Relaxed structures: WGeSi

Biaxial strain was applied to WGeSi in the (001) plane. Positive strain is tensile. The atoms and the rest of the lattice relaxed, so that the only stress is the imposed one.

WGeSi (I4mm), -1% biaxial strain in the (001) plane, relaxed in PBEsol (Quantum ESPRESSO):
{"group": "I4mm", "cell": {"a": 3.22, "c": 8.035}, "sites": [["Ge", "2a", 0, 0, 0.3342], ["Si", "2a", 0, 0, 0.6623], ["W", "2a", 0, 0, 0.0035]]}

WGeSi (I4mm), -2% biaxial strain in the (001) plane, relaxed in PBEsol (Quantum ESPRESSO):
{"group": "I4mm", "cell": {"a": 3.188, "c": 8.076}, "sites": [["Ge", "2a", 0, 0, 0.334], ["Si", "2a", 0, 0, 0.6622], ["W", "2a", 0, 0, 0.0038]]}

WGeSi (I4mm), -3% biaxial strain in the (001) plane, relaxed in PBEsol (Quantum ESPRESSO):
{"group": "I4mm", "cell": {"a": 3.155, "c": 8.123}, "sites": [["Ge", "2a", 0, 0, 0.3336], ["Si", "2a", 0, 0, 0.6622], ["W", "2a", 0, 0, 0.0041]]}

WGeSi (I4mm), -3% biaxial strain in the (001) plane, other dimensions held, relaxed in PBEsol (Quantum ESPRESSO):
{"group": "I4mm", "cell": {"a": 3.155, "c": 7.999}, "sites": [["Ge", "2a", 0, 0, 0.3335], ["Si", "2a", 0, 0, 0.663], ["W", "2a", 0, 0, 0.0035]]}
